Relaxed structures: MnF2

In MnF2, every Mn atom was replaced by Fe, Co or Ni. Each began in the structure of MnF2, and the atoms and the lattice relaxed within its symmetry.

FeF2 (P42/mnm), spin-polarized, relaxed in r2SCAN:
{"group": "P4_2/mnm", "cell": {"a": 4.653, "c": 3.328}, "sites": [["F", "4g", 0.1995, 0.1995, 0.5], ["Fe", "2a", 0, 0, 0]]}

FeF2 (P42/mnm), held on the lattice of MnF2, spin-polarized, relaxed in r2SCAN:
{"group": "P4_2/mnm", "cell": {"a": 4.867, "c": 3.294}, "sites": [["F", "4g", 0.2044, 0.2044, 0.5], ["Fe", "2a", 0, 0, 0]]}

FeF2 (P42/mnm), held on the lattice of MnF2, spin-polarized, relaxed in PBEsol:
{"group": "P4_2/mnm", "cell": {"a": 4.854, "c": 3.273}, "sites": [["F", "4g", 0.2047, 0.2047, 0.5], ["Fe", "2a", 0, 0, 0]]}
